Crystal record: BeZnTe2 (Cm)

BeZnTe2 was derived from BeZnS2 (Cm) by replacing S by Te.

Method
We optimised the atoms and lattice with plane-wave r2SCAN in our DFT code, keeping the symmetry. We then ran the hybrid HSE06 (VASP) on the result. For comparison we relaxed it with PBEsol (our DFT code) and the machine-learned potential PET-OMAD-S.

Computing times, on virtual CPUs of a shared AMD EPYC server
Method | k-points | One run
r2SCAN (our DFT code) | 7×7×4 | 2.5 min on 1 CPU
PBEsol (our DFT code) | 7×7×4 | 63 s on 1 CPU
GLLB-SC (GPAW) | 7×7×4 | not given
HLE17 (VASP) | 7×7×4 | not given
B1WC (VASP) | 4×4×2 | not given
HSE06 (VASP) | 4×4×2 | not given
PET-OMAD-S | n/a | under 1 s on 1 CPU
One run is the wall time to compute the 8-atom cell from scratch, at fixed geometry with those k-points, plus any analysis of its bands, orbitals and charges, which differs between methods.

Spin-orbit coupling is left out of the properties listed below, though the crystal holds Te.

Structure
The crystal is monoclinic (Cm). Its primitive cell in extended XYZ format, in Å:
8
Lattice="6.885 -2.0768 -0.0118 6.885 2.0768 -0.0118 -1.2119 0 7.1278" pbc="T T T"
Be 6.353 0 3.662
Be 2.559 0 5.368
Te 9.99 0 6.604
Te 7.487 0 1.496
Te 3.918 0 3.317
Te 0.145 0 4.874
Zn 0.014 0 0.024
Zn 10.091 0 1.866

Be has 4 Te at 2.44 to 2.49 Å; Zn has 4 Te at 2.62 to 2.64 Å.

Properties
Band gap (eV): r2SCAN gives 2.37, HSE06 gives 2.79, PBEsol gives 1.91
Formation energy (eV/atom): r2SCAN gives −0.502, PBEsol gives −0.364, PET-OMAD-S gives −0.367
Volume per atom (Å³): r2SCAN gives 25.47, PBEsol gives 24.81, PET-OMAD-S gives 24.92
Mean static permittivity: r2SCAN gives 9.4, PBEsol gives 10.1
Bulk modulus (GPa): PBEsol gives 55, PET-OMAD-S gives 53
Harmonic-mean hole mass (m_e): r2SCAN gives 0.30, PBEsol gives 0.27
Mean electronic permittivity: r2SCAN gives 7.37, PBEsol gives 8.26

In r2SCAN the gap is indirect; the valence edge is mainly Te p.

Stability
At 0 K, r2SCAN finds no imaginary vibration at the zone centre.